Relaxed structures: WMn

Shear strain was applied to WMn between [100] and [001]. The strain is the decrease of the right angle between them, in hundredths of a radian. Indices refer to the conventional cell of the ordered crystal (Cmmm). On the cubic axes of the simpler crystal in which Mn and W aren't told apart, [001] is of the type <110> and [100] is of the type <100>. Only the atoms relaxed in the strained cells.

WMn (Cmmm), +1.12% shear strain between [100] and [001], spin-polarized, relaxed in PBE:
{"group": "C2/m", "cell": {"a": 3.137, "b": 4.318, "c": 4.105, "beta": 90.64}, "sites": [["Mn", "2a", 0, 0, 0], ["W", "2d", 0, 0.5, 0.5]]}

WMn (Cmmm), +2.25% shear strain between [100] and [001], spin-polarized, relaxed in PBE:
{"group": "C2/m", "cell": {"a": 3.138, "b": 4.318, "c": 4.106, "beta": 91.29}, "sites": [["Mn", "2a", 0, 0, 0], ["W", "2d", 0, 0.5, 0.5]]}

WMn (Cmmm), +3.38% shear strain between [100] and [001], spin-polarized, relaxed in PBE:
{"group": "C2/m", "cell": {"a": 3.138, "b": 4.318, "c": 4.106, "beta": 91.94}, "sites": [["Mn", "2a", 0, 0, 0], ["W", "2d", 0, 0.5, 0.5]]}
